Crystal record: ScMoSnN (P63mc)

ScMoSnN was modelled from ScTiSnN (P63mc) by replacing Ti by Mo.

Our DFT code relaxed the cell in r2SCAN, with our DFT code's soft PAW datasets, plane waves to 500 eV, Gaussian smearing of 0.1 eV. A copy was also relaxed with PBEsol (our DFT code) and the machine-learned potential MACE-MPA-0.

Computing times, on virtual CPUs of a shared AMD EPYC server
Method | k-points | One run
r2SCAN (our DFT code) | 13×13×3 | 65 s on 1 CPU
PBEsol (our DFT code) | 13×13×3 | 34 s on 1 CPU
mBEEF (VASP) | 13×13×3 | not given
MS2 (VASP) | 13×13×3 | not given
HSE06 (our DFT code) | 11×11×3 | 68 s on 6 CPUs
MACE-MPA-0 | n/a | under 1 s on 1 CPU
PBEsol+DMFT (w2dynamics) | 16×16×4 | not given
One run is the wall time to compute the 8-atom cell from scratch, at fixed geometry with those k-points, plus any analysis of its bands, orbitals and charges, which differs between methods. DMFT's k-points and times are for primitive cells, which can have fewer atoms, and one run covers its bands and all the iterations of its loop.

The resistivity is only the part that phonons cause in a perfect, ordered crystal, by the Boltzmann equation with harmonic phonons and no thermal expansion. In tests, half of 74 compounds measured 1.1 to 2 times r2SCAN's value, or 1.2 to 2.1 times PBEsol's, in part from their defects. A quarter measured more, carbides often several times as much, and a few about a third less than was computed. The mean over directions is the inverse of the mean conductivity, and is near a polycrystal's value.

Formation energy (eV/atom): r2SCAN gives −0.778, PBEsol gives −0.847, MACE-MPA-0 gives −0.709
Volume per atom (Å³): r2SCAN gives 15.53, PBEsol gives 15.15, MACE-MPA-0 gives 15.76
Resistivity from phonons at 300 K (mean over directions), in μΩ cm: r2SCAN gives 36.6, PBEsol gives 27.4
Bulk modulus (GPa): PBEsol gives 151, MACE-MPA-0 gives 121

It has no band gap in r2SCAN. It has none in HSE06 either. Dynamical mean-field theory (PBEsol+DMFT in w2dynamics; U = 3.7 eV and J = 0.53 eV on Mo d; a static U of 6 eV on N p) describes the paramagnet at 600 K. Such results depend on U and J, and some true Mott insulators stay metals. The paramagnet is a Fermi liquid. It has a mass enhancement of 1.1 and no large unscreened d moment.

At 0 K, r2SCAN finds no imaginary vibration in a supercell of 400 atoms, though MACE-MPA-0 finds it unstable, with imaginary vibration in a supercell of 32 atoms (down to 26i cm⁻¹).

{"space_group": "P63mc (No. 186)", "abc_angstrom": [3.237, 3.237, 13.686], "angles": [90, 90, 120], "sites": [["N", "2a", 0, 0, 0.4165], ["Sc", "2b", 0.6667, 0.3333, 0.497], ["Mo", "2b", 0.3333, 0.6667, 0.3368], ["Sn", "2b", 0.6667, 0.3333, 0.1778]]}